Relaxed structures: Y3AuAl3Si2

One point defect at a time was put into Y3AuAl3Si2: Al vacancy; Au-on-Y antisite; Au vacancy. The perfect cell has 54 atoms. Its lattice was held, and the atoms relaxed.

A neutral Al vacancy in Y3AuAl3Si2 (P31m), 54-atom cell, relaxed in r2SCAN:
53
Lattice="6.9505 0 8.5007 -3.4752 6.0193 8.5007 -3.4752 -6.0193 8.5007" pbc="T T T"
Al -0.815 -1.41 2.125
Al 1.629 0.001 2.125
Au 0.023 -0.04 4.253
Al -0.837 1.45 6.304
Al -0.845 -1.463 6.39
Al 1.689 0 6.39
Y -2.046 -3.511 8.507
Y 1.447 -2.506 8.518
Y -2.907 0.032 8.464
Au -0.016 0.028 8.498
Y 4.064 0.016 8.507
Y 1.426 2.533 8.464
Y -2.011 3.483 8.461
Au -3.44 5.958 8.485
Si -0.021 -4.013 10.628
Si 3.486 -1.988 10.628
Si -3.419 -1.901 10.624
Al -0.82 -1.448 10.623
Al 1.664 -0.014 10.623
Al -0.857 1.485 10.628
Si 3.356 2.01 10.624
Si -3.464 2.062 10.627
Si -0.053 4.031 10.627
Au 0.001 -0.001 12.748
Y -2.028 -3.508 12.76
Y 1.459 -2.526 12.752
Y -2.9 0.037 12.772
Y 4.052 0.003 12.76
Y 1.418 2.53 12.772
Y -2.022 3.503 12.796
Si -3.488 -1.995 14.841
Si 3.472 2.023 14.841
Al 2.645 -4.581 14.925
Si 0.003 -4.009 14.891
Si 3.47 -2.007 14.891
Al -0.832 -1.454 14.87
Al -5.251 0.001 14.866
Al 1.675 -0.006 14.87
Al -0.838 1.451 14.9
Si -3.485 2.011 14.899
Si 0.001 4.024 14.899
Al 2.625 4.548 14.866
Au 0.032 -0.055 16.986
Y -2.901 -0.007 17.007
Y 1.456 2.509 17.007
Y 1.493 -2.586 17.116
Al -0.854 -1.451 19.126
Al 1.684 0.014 19.126
Al -0.819 1.419 19.124
Y 1.495 -2.59 21.119
Y -2.899 -0.001 21.252
Au 0.027 -0.047 21.274
Y 1.45 2.51 21.252

A neutral Al vacancy in Y3AuAl3Si2 (P31m), 54-atom cell, relaxed in PBEsol:
53
Lattice="6.9004 0 8.4234 -3.4502 5.9759 8.4234 -3.4502 -5.9759 8.4234" pbc="T T T"
Al -0.828 -1.387 2.106
Al 1.615 0.024 2.106
Au 0.014 -0.024 4.223
Al -0.846 -1.462 6.331
Al 1.689 0.001 6.331
Al -0.839 1.453 6.261
Y -2.022 -3.481 8.431
Y 1.441 -2.497 8.437
Y -2.891 0.03 8.398
Au -0.012 0.02 8.42
Y 4.026 0.011 8.431
Y 1.419 2.519 8.398
Y -2.001 3.466 8.39
Au -3.425 5.933 8.402
Si -0.013 -3.987 10.53
Si 3.459 -1.982 10.53
Si -3.398 -1.914 10.529
Al -0.822 -1.448 10.527
Al 1.665 -0.012 10.527
Al -0.855 1.481 10.532
Si -3.444 2.048 10.53
Si 3.356 1.986 10.529
Si -0.051 4.007 10.53
Y -2.006 -3.476 12.642
Y 1.453 -2.516 12.638
Y -2.883 0.036 12.647
Au 0.004 -0.006 12.635
Y 4.014 -0.001 12.642
Y 1.411 2.515 12.647
Y -2.011 3.482 12.67
Si -3.46 -1.982 14.709
Al -0.833 -1.458 14.738
Al -5.203 -0.002 14.729
Al 1.679 -0.008 14.738
Si 3.446 2.005 14.709
Al 2.603 4.505 14.729
Al 2.619 -4.536 14.779
Si 0.004 -3.982 14.757
Si 3.447 -1.995 14.757
Al -0.837 1.45 14.76
Si -3.457 1.996 14.759
Si 0 3.992 14.759
Au 0.029 -0.05 16.834
Y -2.888 -0.007 16.849
Y 1.451 2.498 16.849
Y 1.488 -2.577 16.956
Al -0.822 1.424 18.949
Al -0.852 -1.455 18.953
Al 1.686 0.01 18.953
Y 1.489 -2.579 20.938
Y -2.887 -0.003 21.06
Au 0.024 -0.041 21.072
Y 1.446 2.499 21.06

A neutral Au-on-Y antisite in Y3AuAl3Si2 (P31m), 54-atom cell, relaxed in r2SCAN:
54
Lattice="6.9505 0 8.5007 -3.4752 6.0193 8.5007 -3.4752 -6.0193 8.5007" pbc="T T T"
Al -0.853 -1.45 2.115
Al 1.683 0.014 2.115
Au -0.003 0.005 4.242
Al -0.879 -1.436 6.381
Al 1.683 0.044 6.381
Al -0.836 1.448 6.382
Y -2.098 -3.5 8.499
Y 1.415 -2.451 8.516
Y -3.015 -0.075 8.503
Au -0.051 0.089 8.499
Y 4.08 0.067 8.499
Y 1.572 2.574 8.503
Y -1.997 3.46 8.493
Au -3.429 5.939 8.511
Si -0.025 -3.993 10.599
Si -3.507 -1.995 10.643
Si 3.47 -1.975 10.599
Al -0.875 -1.426 10.614
Al 1.673 0.045 10.614
Al -0.847 1.466 10.627
Si -3.49 2.026 10.633
Si 3.481 2.04 10.643
Si -0.01 4.035 10.633
Y -2.045 -3.491 12.736
Y 1.448 -2.509 12.656
Y 4.045 0.025 12.736
Y -2.92 0.02 12.755
Au -0.006 0.01 12.757
Y 1.442 2.539 12.755
Y -2.03 3.516 12.753
Al 2.617 -4.532 14.909
Si 0.007 -3.979 14.858
Si -3.469 -1.982 14.885
Si 3.443 -1.995 14.858
Al -0.885 -1.427 14.863
Al -5.271 0.015 14.903
Al 1.678 0.053 14.863
Al -0.83 1.438 14.934
Si -3.487 2.032 14.895
Si 3.451 2.013 14.885
Si -0.017 4.036 14.895
Al 2.623 4.572 14.903
Au 1.736 -3.006 16.98
Au 0.187 -0.323 16.991
Y -2.827 0.022 17.006
Y 1.394 2.46 17.006
Al 2.609 -4.519 19.081
Al -0.892 -1.422 19.132
Al 1.677 0.061 19.132
Al -0.814 1.41 19.07
Y 1.455 -2.52 21.348
Y -2.896 0.038 21.259
Au 0.018 -0.031 21.258
Y 1.415 2.527 21.259

A neutral Au-on-Y antisite in Y3AuAl3Si2 (P31m), 54-atom cell, relaxed in PBEsol:
54
Lattice="6.9004 0 8.4234 -3.4502 5.9759 8.4234 -3.4502 -5.9759 8.4234" pbc="T T T"
Al -0.845 -1.457 2.098
Al 1.685 0.003 2.098
Au -0.002 0.004 4.204
Al -0.872 -1.437 6.326
Al 1.681 0.037 6.326
Al -0.838 1.451 6.323
Y -2.079 -3.471 8.421
Y 1.409 -2.441 8.438
Y -2.993 -0.077 8.427
Au -0.047 0.081 8.421
Y 4.045 0.065 8.421
Y 1.563 2.553 8.427
Y -1.984 3.436 8.415
Au -3.413 5.911 8.433
Si -0.02 -3.971 10.501
Si -3.495 -1.993 10.534
Si 3.449 -1.968 10.501
Al -0.871 -1.429 10.516
Al 1.673 0.039 10.516
Al -0.847 1.466 10.528
Si -3.461 2.008 10.535
Si 3.473 2.03 10.534
Si -0.008 4.001 10.535
Y 1.444 -2.5 12.545
Y -2.021 -3.464 12.623
Y -2.907 0.011 12.629
Au -0.008 0.013 12.641
Y 4.011 0.018 12.623
Y 1.444 2.523 12.629
Y -2.008 3.477 12.64
Si 0.021 -3.943 14.734
Si -3.443 -1.974 14.748
Si 3.404 -1.989 14.734
Al -0.877 -1.434 14.725
Al 1.68 0.042 14.725
Si 3.431 1.995 14.748
Al 2.594 -4.492 14.785
Al -5.219 0.005 14.764
Al -0.827 1.432 14.802
Si -3.459 2.008 14.761
Si -0.009 4 14.761
Al 2.606 4.522 14.764
Au 1.654 -2.865 16.831
Au 0.155 -0.269 16.836
Y -2.831 0.014 16.85
Y 1.403 2.459 16.85
Al 2.59 -4.485 18.902
Al -0.816 1.413 18.893
Al -0.882 -1.427 18.959
Al 1.677 0.05 18.959
Y 1.447 -2.507 21.146
Y -2.884 0.033 21.073
Au 0.012 -0.02 21.064
Y 1.414 2.514 21.073

A neutral Au vacancy in Y3AuAl3Si2 (P31m), 54-atom cell, relaxed in r2SCAN:
{"group": "R3m", "cell": {"a": 12.039, "c": 25.502}, "sites": [["Al", "9b", 0.0777, 0.1554, 0.751], ["Al", "9b", 0.0777, 0.1554, 0.9151], ["Al", "9b", 0.0806, 0.1613, 0.2507], ["Al", "9b", 0.0813, 0.1626, 0.0837], ["Al", "9b", 0.0825, 0.165, 0.4183], ["Al", "9b", 0.0828, 0.1656, 0.5811], ["Au", "3a", 0, 0, 0.0028], ["Au", "3a", 0, 0, 0.1669], ["Au", "3a", 0, 0, 0.3351], ["Au", "3a", 0, 0, 0.4997], ["Au", "3a", 0, 0, 0.6622], ["Si", "18c", 0.0001, 0.3329, 0.2499], ["Si", "18c", 0.0007, 0.3335, 0.7501], ["Y", "9b", 0.1934, 0.3868, 0.8337], ["Y", "9b", 0.1935, 0.3871, 0.1666], ["Y", "9b", 0.1943, 0.3886, 0], ["Y", "9b", 0.1943, 0.3887, 0.6662], ["Y", "9b", 0.1952, 0.3905, 0.3337], ["Y", "9b", 0.2078, 0.4157, 0.4998]]}

A neutral Au vacancy in Y3AuAl3Si2 (P31m), 54-atom cell, relaxed in PBEsol:
{"group": "R3m", "cell": {"a": 11.952, "c": 25.27}, "sites": [["Al", "9b", 0.0781, 0.1562, 0.7513], ["Al", "9b", 0.0782, 0.1564, 0.9148], ["Al", "9b", 0.0813, 0.1625, 0.2507], ["Al", "9b", 0.0818, 0.1636, 0.0837], ["Al", "9b", 0.0831, 0.1662, 0.4183], ["Al", "9b", 0.0833, 0.1667, 0.5811], ["Au", "3a", 0, 0, 0.0025], ["Au", "3a", 0, 0, 0.167], ["Au", "3a", 0, 0, 0.3349], ["Au", "3a", 0, 0, 0.4997], ["Au", "3a", 0, 0, 0.6626], ["Si", "18c", 0.0002, 0.3344, 0.4168], ["Si", "18c", 0.0008, 0.3335, 0.9165], ["Y", "9b", 0.1933, 0.3866, 0.1666], ["Y", "9b", 0.1933, 0.3866, 0.8336], ["Y", "9b", 0.194, 0.388, 0.0001], ["Y", "9b", 0.1941, 0.3881, 0.6661], ["Y", "9b", 0.1949, 0.3898, 0.3336], ["Y", "9b", 0.2069, 0.4137, 0.4998]]}
